Relaxed structures: ZrNi2Si2

In ZrNi2Si2, one Zr atom in 5 was replaced by Sc, Nb or W. All runs used one cell of 25 atoms, in which the atoms and the lattice relaxed.

Sc substituting for Zr in ZrNi2Si2 (I4/mmm), 1 in 5, relaxed in r2SCAN:
{"group": "I4/m", "cell": {"a": 8.404, "c": 9.617}, "sites": [["Ni", "4d", 0, 0.5, 0.25], ["Ni", "16i", 0.1004, 0.2002, 0.2497], ["Sc", "2a", 0, 0, 0], ["Si", "4e", 0, 0, 0.3789], ["Si", "16i", 0.0998, 0.6996, 0.1207], ["Zr", "8h", 0.1006, 0.7006, 0.5]]}

Sc substituting for Zr in ZrNi2Si2 (I4/mmm), 1 in 5, relaxed in PBEsol:
{"group": "I4/m", "cell": {"a": 8.359, "c": 9.611}, "sites": [["Ni", "4d", 0, 0.5, 0.25], ["Ni", "16i", 0.1004, 0.2003, 0.2498], ["Sc", "2a", 0, 0, 0], ["Si", "4e", 0, 0, 0.3794], ["Si", "16i", 0.0998, 0.6997, 0.1202], ["Zr", "8h", 0.1005, 0.7005, 0.5]]}

Sc substituting for Zr in ZrNi2Si2 (I4/mmm), 1 in 5, relaxed in HSE06:
{"group": "I4/m", "cell": {"a": 8.429, "c": 9.524}, "sites": [["Ni", "4d", 0, 0.5, 0.25], ["Ni", "16i", 0.1007, 0.1997, 0.2492], ["Sc", "2a", 0, 0, 0], ["Si", "4e", 0, 0, 0.378], ["Si", "16i", 0.1, 0.6988, 0.122], ["Zr", "8h", 0.1008, 0.7007, 0.5]]}

Nb substituting for Zr in ZrNi2Si2 (I4/mmm), 1 in 5, relaxed in r2SCAN:
{"group": "I4/m", "cell": {"a": 8.299, "c": 9.724}, "sites": [["Nb", "2a", 0, 0, 0], ["Ni", "4d", 0, 0.5, 0.25], ["Ni", "16i", 0.0998, 0.2001, 0.2509], ["Si", "4e", 0, 0, 0.381], ["Si", "16i", 0.0994, 0.7031, 0.1194], ["Zr", "8h", 0.0985, 0.6985, 0.5]]}

Nb substituting for Zr in ZrNi2Si2 (I4/mmm), 1 in 5, relaxed in PBEsol:
{"group": "I4/m", "cell": {"a": 8.257, "c": 9.715}, "sites": [["Nb", "2a", 0, 0, 0], ["Ni", "4d", 0, 0.5, 0.25], ["Ni", "16i", 0.0999, 0.2001, 0.2509], ["Si", "4e", 0, 0, 0.3814], ["Si", "16i", 0.0993, 0.703, 0.119], ["Zr", "8h", 0.0986, 0.6986, 0.5]]}

Nb substituting for Zr in ZrNi2Si2 (I4/mmm), 1 in 5, relaxed in HSE06:
{"group": "I4/m", "cell": {"a": 8.31, "c": 9.643}, "sites": [["Nb", "2a", 0, 0, 0], ["Ni", "4d", 0, 0.5, 0.25], ["Ni", "16i", 0.0996, 0.2004, 0.2507], ["Si", "4e", 0, 0, 0.38], ["Si", "16i", 0.0994, 0.7034, 0.1202], ["Zr", "8h", 0.0982, 0.6984, 0.5]]}

W substituting for Zr in ZrNi2Si2 (I4/mmm), 1 in 5, relaxed in r2SCAN:
{"group": "I4/m", "cell": {"a": 8.236, "c": 9.778}, "sites": [["Ni", "4d", 0, 0.5, 0.25], ["Ni", "16i", 0.0997, 0.2003, 0.251], ["Si", "4e", 0, 0, 0.3822], ["Si", "16i", 0.099, 0.7053, 0.1186], ["W", "2a", 0, 0, 0], ["Zr", "8h", 0.0971, 0.6979, 0.5]]}

W substituting for Zr in ZrNi2Si2 (I4/mmm), 1 in 5, relaxed in PBEsol:
{"group": "I4/m", "cell": {"a": 8.2, "c": 9.765}, "sites": [["Ni", "4d", 0, 0.5, 0.25], ["Ni", "16i", 0.0998, 0.2003, 0.251], ["Si", "4e", 0, 0, 0.3825], ["Si", "16i", 0.099, 0.7049, 0.1182], ["W", "2a", 0, 0, 0], ["Zr", "8h", 0.0972, 0.698, 0.5]]}

W substituting for Zr in ZrNi2Si2 (I4/mmm), 1 in 5, relaxed in HSE06:
{"group": "I4/m", "cell": {"a": 8.239, "c": 9.712}, "sites": [["Ni", "4d", 0, 0.5, 0.25], ["Ni", "16i", 0.0994, 0.2006, 0.2506], ["Si", "4e", 0, 0, 0.3813], ["Si", "16i", 0.0993, 0.7055, 0.1193], ["W", "2a", 0, 0, 0], ["Zr", "8h", 0.0966, 0.6979, 0.5]]}
